Relaxed structures: TiMoN2

Biaxial strain was applied to TiMoN2 in the (0001) plane. Positive strain is tensile. The atoms and the rest of the lattice relaxed, so that the only stress is the imposed one.

TiMoN2 (P-3m1), +0.5% biaxial strain in the (0001) plane, relaxed in PBE (ABINIT):
{"group": "P-3m1", "cell": {"a": 2.879, "c": 5.556}, "sites": [["Mo", "1b", 0, 0, 0.5], ["N", "2d", "1/3", "2/3", 0.7588], ["Ti", "1a", 0, 0, 0]]}

TiMoN2 (P-3m1), +0.5% biaxial strain in the (0001) plane, relaxed in PBEsol (VASP):
{"group": "P-3m1", "cell": {"a": 2.847, "c": 5.519}, "sites": [["Mo", "1b", 0, 0, 0.5], ["N", "2d", "1/3", "2/3", 0.7571], ["Ti", "1a", 0, 0, 0]]}

TiMoN2 (P-3m1), +0.5% biaxial strain in the (0001) plane, relaxed in r2SCAN (VASP):
{"group": "P-3m1", "cell": {"a": 2.876, "c": 5.53}, "sites": [["Mo", "1b", 0, 0, 0.5], ["N", "2d", "1/3", "2/3", 0.7607], ["Ti", "1a", 0, 0, 0]]}

TiMoN2 (P-3m1), +0.5% biaxial strain in the (0001) plane, relaxed in LDA (SIESTA):
{"group": "P-3m1", "cell": {"a": 2.835, "c": 5.489}, "sites": [["Mo", "1b", 0, 0, 0.5], ["N", "2d", "1/3", "2/3", 0.7583], ["Ti", "1a", 0, 0, 0]]}

TiMoN2 (P-3m1), +1% biaxial strain in the (0001) plane, relaxed in PBE (ABINIT):
{"group": "P-3m1", "cell": {"a": 2.893, "c": 5.543}, "sites": [["Mo", "1b", 0, 0, 0.5], ["N", "2d", "1/3", "2/3", 0.7589], ["Ti", "1a", 0, 0, 0]]}

TiMoN2 (P-3m1), +1% biaxial strain in the (0001) plane, relaxed in PBEsol (VASP):
{"group": "P-3m1", "cell": {"a": 2.861, "c": 5.506}, "sites": [["Mo", "1b", 0, 0, 0.5], ["N", "2d", "1/3", "2/3", 0.7572], ["Ti", "1a", 0, 0, 0]]}

TiMoN2 (P-3m1), +1% biaxial strain in the (0001) plane, relaxed in r2SCAN (VASP):
{"group": "P-3m1", "cell": {"a": 2.89, "c": 5.517}, "sites": [["Mo", "1b", 0, 0, 0.5], ["N", "2d", "1/3", "2/3", 0.7608], ["Ti", "1a", 0, 0, 0]]}

TiMoN2 (P-3m1), +1% biaxial strain in the (0001) plane, relaxed in LDA (SIESTA):
{"group": "P-3m1", "cell": {"a": 2.849, "c": 5.475}, "sites": [["Mo", "1b", 0, 0, 0.5], ["N", "2d", "1/3", "2/3", 0.7584], ["Ti", "1a", 0, 0, 0]]}

TiMoN2 (P-3m1), +1.5% biaxial strain in the (0001) plane, relaxed in PBE (ABINIT):
{"group": "P-3m1", "cell": {"a": 2.907, "c": 5.53}, "sites": [["Mo", "1b", 0, 0, 0.5], ["N", "2d", "1/3", "2/3", 0.759], ["Ti", "1a", 0, 0, 0]]}

TiMoN2 (P-3m1), +1.5% biaxial strain in the (0001) plane, relaxed in PBEsol (VASP):
{"group": "P-3m1", "cell": {"a": 2.875, "c": 5.493}, "sites": [["Mo", "1b", 0, 0, 0.5], ["N", "2d", "1/3", "2/3", 0.7573], ["Ti", "1a", 0, 0, 0]]}

TiMoN2 (P-3m1), +1.5% biaxial strain in the (0001) plane, relaxed in r2SCAN (VASP):
{"group": "P-3m1", "cell": {"a": 2.905, "c": 5.503}, "sites": [["Mo", "1b", 0, 0, 0.5], ["N", "2d", "1/3", "2/3", 0.761], ["Ti", "1a", 0, 0, 0]]}

TiMoN2 (P-3m1), +1.5% biaxial strain in the (0001) plane, relaxed in LDA (SIESTA):
{"group": "P-3m1", "cell": {"a": 2.863, "c": 5.462}, "sites": [["Mo", "1b", 0, 0, 0.5], ["N", "2d", "1/3", "2/3", 0.7585], ["Ti", "1a", 0, 0, 0]]}

TiMoN2 (P-3m1), +1.5% biaxial strain in the (0001) plane, other dimensions held, relaxed in PBE (ABINIT):
{"group": "P-3m1", "cell": {"a": 2.907, "c": 5.568}, "sites": [["Mo", "1b", 0, 0, 0.5], ["N", "2d", "1/3", "2/3", 0.7587], ["Ti", "1a", 0, 0, 0]]}

TiMoN2 (P-3m1), +1.5% biaxial strain in the (0001) plane, other dimensions held, relaxed in PBEsol (VASP):
{"group": "P-3m1", "cell": {"a": 2.875, "c": 5.531}, "sites": [["Mo", "1b", 0, 0, 0.5], ["N", "2d", "1/3", "2/3", 0.757], ["Ti", "1a", 0, 0, 0]]}

TiMoN2 (P-3m1), +1.5% biaxial strain in the (0001) plane, other dimensions held, relaxed in r2SCAN (VASP):
{"group": "P-3m1", "cell": {"a": 2.905, "c": 5.543}, "sites": [["Mo", "1b", 0, 0, 0.5], ["N", "2d", "1/3", "2/3", 0.7608], ["Ti", "1a", 0, 0, 0]]}

TiMoN2 (P-3m1), +1.5% biaxial strain in the (0001) plane, other dimensions held, relaxed in LDA (SIESTA):
{"group": "P-3m1", "cell": {"a": 2.863, "c": 5.502}, "sites": [["Mo", "1b", 0, 0, 0.5], ["N", "2d", "1/3", "2/3", 0.7582], ["Ti", "1a", 0, 0, 0]]}
